Relaxed structures: Ti8RuIr15Al8

A second Ru atom was put on Ir sites at different distances from the first, in Ru-doped TiIr2Al. All runs used one cell of 32 atoms, in which the atoms and the lattice relaxed.

Ti8RuIr15Al8 (I-4m2), relaxed in r2SCAN:
{"group": "I-4m2", "cell": {"a": 8.26, "c": 13.334}, "sites": [["Al", "8i", 0, 0.2496, 0.6262], ["Al", "8i", 0, 0.2508, 0.1238], ["Ir", "2a", 0, 0, 0], ["Ir", "2b", 0, 0, 0.5], ["Ir", "2c", 0, 0.5, 0.25], ["Ir", "4e", 0, 0, 0.2518], ["Ir", "4f", 0, 0.5, 0.5062], ["Ir", "8g", 0.2496, 0.2496, 0], ["Ir", "8h", 0.2481, 0.2519, 0.25], ["Ru", "2d", 0, 0.5, 0.75], ["Ti", "8i", 0, 0.2492, 0.8724], ["Ti", "8i", 0, 0.2529, 0.376]]}

Ti8RuIr15Al8 (I-4m2), relaxed in PBEsol:
{"group": "I-4m2", "cell": {"a": 8.213, "c": 13.333}, "sites": [["Al", "8i", 0, 0.2497, 0.6263], ["Al", "8i", 0, 0.2507, 0.1239], ["Ir", "2a", 0, 0, 0], ["Ir", "2b", 0, 0, 0.5], ["Ir", "2c", 0, 0.5, 0.25], ["Ir", "4e", 0, 0, 0.2512], ["Ir", "4f", 0, 0.5, 0.5051], ["Ir", "8g", 0.2498, 0.2498, 0], ["Ir", "8h", 0.2483, 0.2517, 0.25], ["Ru", "2d", 0, 0.5, 0.75], ["Ti", "8i", 0, 0.2498, 0.8725], ["Ti", "8i", 0, 0.2522, 0.3759]]}

Ti8RuIr15Al8 (I-4m2), relaxed in r2SCAN+SOC:
{"group": "I-4m2", "cell": {"a": 8.255, "c": 13.341}, "sites": [["Al", "8i", 0, 0.2496, 0.6263], ["Al", "8i", 0, 0.2509, 0.1239], ["Ir", "2a", 0, 0, 0], ["Ir", "2b", 0, 0, 0.5], ["Ir", "2c", 0, 0.5, 0.25], ["Ir", "4e", 0, 0, 0.252], ["Ir", "4f", 0, 0.5, 0.5063], ["Ir", "8g", 0.2496, 0.2496, 0], ["Ir", "8h", 0.2481, 0.2519, 0.25], ["Ru", "2d", 0, 0.5, 0.75], ["Ti", "8i", 0, 0.249, 0.8724], ["Ti", "8i", 0, 0.2529, 0.3761]]}

Ti4RuIr7Al4 (C2/m), close pair, relaxed in r2SCAN:
{"group": "C2/m", "cell": {"a": 11.739, "b": 11.737, "c": 8.823, "beta": 131.69}, "sites": [["Al", "4i", 0.2478, 0, 0.2452], ["Al", "4i", 0.2486, 0, 0.7461], ["Al", "8j", 0, 0.2504, 0.2498], ["Ir", "4g", 0, 0.3765, 0], ["Ir", "4h", 0, 0.1248, 0.5], ["Ir", "4h", 0, 0.3749, 0.5], ["Ir", "8j", 0.245, 0.1248, 0.4905], ["Ir", "8j", 0.2472, 0.375, 0.9977], ["Ru", "4g", 0, 0.1268, 0], ["Ti", "4i", 0.0034, 0.5, 0.2529], ["Ti", "4i", 0.0047, 0, 0.7596], ["Ti", "8j", 0.2474, 0.251, 0.2468]]}

Ti4RuIr7Al4 (C2/m), close pair, relaxed in PBEsol:
{"group": "C2/m", "cell": {"a": 11.675, "b": 11.673, "c": 8.8, "beta": 131.55}, "sites": [["Al", "4i", 0.2476, 0.5, 0.7452], ["Al", "4i", 0.2485, 0.5, 0.2462], ["Al", "8j", 0, 0.2497, 0.2502], ["Ir", "4g", 0, 0.125, 0], ["Ir", "4g", 0, 0.3751, 0], ["Ir", "4h", 0, 0.1236, 0.5], ["Ir", "8j", 0.2459, 0.3751, 0.992], ["Ir", "8j", 0.2477, 0.125, 0.4984], ["Ru", "4h", 0, 0.3733, 0.5], ["Ti", "4i", 0.0029, 0, 0.7526], ["Ti", "4i", 0.0042, 0.5, 0.2594], ["Ti", "8j", 0.2473, 0.2494, 0.7466]]}

Ti4RuIr7Al4 (Amm2), middle pair, relaxed in r2SCAN:
{"group": "Amm2", "cell": {"a": 4.15, "b": 8.301, "c": 13.172}, "sites": [["Al", "2b", 0.5, 0, 0.2477], ["Al", "2b", 0.5, 0, 0.7519], ["Al", "4d", 0, 0.2493, 0.5002], ["Ir", "2a", 0, 0, 0.3707], ["Ir", "2a", 0, 0, 0.624], ["Ir", "2a", 0, 0, 0.8796], ["Ir", "4e", 0.5, 0.2469, 0.625], ["Ir", "4e", 0.5, 0.2497, 0.8751], ["Ru", "2a", 0, 0, 0.1258], ["Ti", "2b", 0.5, 0, 0.0046], ["Ti", "2b", 0.5, 0, 0.4987], ["Ti", "4d", 0, 0.2485, 0.7483]]}

Ti4RuIr7Al4 (started in Amm2), middle pair, relaxed in PBEsol:
{"group": "Imm2", "cell": {"a": 8.253, "b": 8.255, "c": 13.173}, "sites": [["Al", "4c", 0.25, 0, 0.4981], ["Al", "4c", 0.25, 0.5, 0.5023], ["Al", "4d", 0, 0.2495, 0.7498], ["Al", "4d", 0, 0.2505, 0.2497], ["Ir", "2a", 0, 0, 0.3711], ["Ir", "2a", 0, 0, 0.6258], ["Ir", "2a", 0, 0, 0.8787], ["Ir", "2b", 0, 0.5, 0.1257], ["Ir", "2b", 0, 0.5, 0.3787], ["Ir", "2b", 0, 0.5, 0.8711], ["Ir", "8e", 0.25, 0.2499, 0.375], ["Ir", "8e", 0.25, 0.253, 0.125], ["Ru", "2a", 0, 0, 0.1243], ["Ru", "2b", 0, 0.5, 0.6243], ["Ti", "4c", 0.25, 0.5, 0.2513], ["Ti", "4c", 0.25, 0.5, 0.7455], ["Ti", "4d", 0, 0.249, 0.5017], ["Ti", "4d", 0, 0.251, 0.0017]]}

Ti4RuIr7Al4 (I41/amd), far pair, relaxed in r2SCAN:
{"group": "I4_1/amd", "origin": 2, "cell": {"a": 8.3, "c": 13.177}, "sites": [["Al", "16h", 0, 0.0007, 0.7479], ["Ir", "4a", 0, 0.25, 0.875], ["Ir", "8e", 0, 0.25, 0.1284], ["Ir", "16g", 0.2486, 0.0014, 0.875], ["Ru", "4b", 0, 0.25, 0.375], ["Ti", "8c", 0, 0, 0], ["Ti", "8d", 0, 0, 0.5]]}

Ti4RuIr7Al4 (I41/amd), far pair, relaxed in PBEsol:
{"group": "I4_1/amd", "origin": 2, "cell": {"a": 8.255, "c": 13.169}, "sites": [["Al", "16h", 0, 0.0005, 0.2479], ["Ir", "4b", 0, 0.25, 0.375], ["Ir", "8e", 0, 0.25, 0.122], ["Ir", "16g", 0.2486, 0.0014, 0.375], ["Ru", "4a", 0, 0.25, 0.875], ["Ti", "8c", 0, 0, 0], ["Ti", "8d", 0, 0, 0.5]]}

Ti4RuIr7Al4 (I41/amd), far pair, relaxed in r2SCAN+SOC:
{"group": "I4_1/amd", "origin": 2, "cell": {"a": 8.298, "c": 13.177}, "sites": [["Al", "16h", 0, 0.0008, 0.7478], ["Ir", "4a", 0, 0.25, 0.875], ["Ir", "8e", 0, 0.25, 0.1286], ["Ir", "16g", 0.2485, 0.0015, 0.875], ["Ru", "4b", 0, 0.25, 0.375], ["Ti", "8c", 0, 0, 0], ["Ti", "8d", 0, 0, 0.5]]}
